Computed properties of MgZnHf4O10 (Amm2)

MgZnHf4O10 was built from MgHf2O5 (Cmcm; itself made from MgTi2O5 by substitution) by replacing 50% of the Mg by Zn in an ordered pattern.

The geometry is from r2SCAN (VASP, 520 eV cutoff) under symmetry constraints. Single-point runs followed with the hybrid PBE0@PBE (GPAW). Values from PBEsol (VASP) and the machine-learned potential MACE-MPA-0 follow a separate relaxation.

Computing times, on virtual CPUs of a shared Intel Xeon server
Method | k-points | One run
r2SCAN (VASP) | 7×7×3 | not given
PBEsol (VASP) | 7×7×3 | not given
LAK (VASP) | 7×7×3 | not given
PBE0@PBE (GPAW) | 4×4×1 | 7.7 min on 4 CPUs
MACE-MPA-0 | n/a | under 1 s on 1 CPU
One run is the wall time to compute the 16-atom cell from scratch, at fixed geometry with those k-points, plus any analysis of its bands, orbitals and charges, which differs between methods.

data_MgZnHf4O10
_symmetry_space_group_name_H-M 'Amm2'
_symmetry_Int_Tables_number 38
_cell_length_a 10.426
_cell_length_b 3.937
_cell_length_c 10.265
_cell_angle_alpha 90
_cell_angle_beta 90
_cell_angle_gamma 90
loop_
_atom_site_label
_atom_site_fract_x
_atom_site_fract_y
_atom_site_fract_z
O1 0.1899 0 0.3084
O2 0.3178 0 0.6932
O3 0.1385 0 0.049
O4 0.3636 0 0.9511
O5 0 0 0.7749
O6 0.5 0 0.2281
Zn1 0 0 0.1792
Mg1 0.5 0 0.8152
Hf1 0.1834 0 0.8622
Hf2 0.3197 0 0.1374

Hf has 6 O at 1.97 to 2.23 Å; Mg has 6 O at 1.99 to 2.28 Å; Zn has 6 O at 1.97 to 2.38 Å.

Property | r2SCAN | PBE0@PBE | PBEsol | MACE-MPA-0
Band gap (eV) | 5.01 | 6.94 | 4.36 | n/a
Formation energy (eV/atom) | −3.475 | n/a | −3.238 | −3.305
Volume per atom (Å³) | 13.17 | n/a | 13.13 | 13.66
Bulk modulus (GPa) | n/a | n/a | n/a | 134
Harmonic-mean electron mass (m_e) | 0.526 | n/a | 0.516 | n/a

In r2SCAN the gap is direct; the valence edge is mainly O p.

At 0 K, MACE-MPA-0 finds no imaginary vibration in a supercell of 64 atoms.